Relaxed structures: Sn3CGe2

Films of Sn3CGe2 with (11-20) faces were cut to different thicknesses. Each has the bulk's composition, and bare surfaces. Indices refer to the conventional cell of the ordered crystal (P3m1). The in-plane lattice was held at the bulk's, and all atoms relaxed.

The (11-20) surface of Sn3CGe2 (P3m1), 4.1 Å film, relaxed in PBEsol:
12
Lattice="10.1379 0 0 0 7.0354 0 0 0 15.0313" pbc="T T F"
Ge 9.23 5.502 5.919
Ge 5.713 1.094 5.993
Sn 6.886 5.997 7.144
C 2.351 3.359 7.246
Sn 3.43 1.558 7.347
Sn 0.269 3.596 7.401
Sn 0.269 0.078 7.63
Sn 3.43 5.076 7.684
C 2.351 6.876 7.785
Sn 6.886 2.479 7.887
Ge 5.713 4.612 9.039
Ge 9.23 1.984 9.112

The (11-20) surface of Sn3CGe2 (P3m1), 6.1 Å film, relaxed in PBEsol:
18
Lattice="10.1379 0 0 0 7.0354 0 0 0 17.0626" pbc="T T F"
Ge 5.724 1.323 5.931
Ge 9.669 6.149 5.956
Sn 7.043 6.124 6.7
Sn 3.121 1.285 6.907
Sn 0.233 3.683 6.888
C 2.241 3.197 7.803
Sn 6.281 1.776 8.531
Ge 9.016 2.039 8.531
Ge 6.059 4.477 8.531
Sn 3.471 4.968 8.531
Sn 0.262 6.657 8.531
C 2.487 6.918 8.531
C 2.241 3.197 9.26
Sn 3.121 1.285 10.155
Sn 0.233 3.683 10.175
Sn 7.043 6.124 10.363
Ge 5.724 1.323 11.132
Ge 9.669 6.149 11.106

The (11-20) surface of Sn3CGe2 (P3m1), 8.1 Å film, relaxed in PBEsol:
24
Lattice="10.1379 0 0 0 7.0354 0 0 0 19.0939" pbc="T T F"
Ge 5.658 1.36 5.871
Ge 9.597 6.143 5.914
Sn 6.963 6.204 6.686
Sn 0.325 3.757 6.783
Sn 3.252 1.318 7.15
C 2.323 3.256 7.181
Sn 6.637 2.085 8.332
Ge 9.297 2.156 8.468
Ge 5.815 4.608 8.451
Sn 0.266 6.808 8.453
Sn 3.146 4.658 8.588
C 2.48 6.895 8.615
Sn 3.146 1.14 10.506
C 2.48 3.377 10.479
Ge 5.815 1.09 10.643
Sn 0.266 3.29 10.64
Ge 9.297 5.674 10.626
Sn 6.637 5.603 10.762
Sn 3.252 4.836 11.944
C 2.323 6.774 11.912
Sn 0.325 0.239 12.311
Sn 6.963 2.686 12.408
Ge 9.597 2.625 13.18
Ge 5.658 4.878 13.223
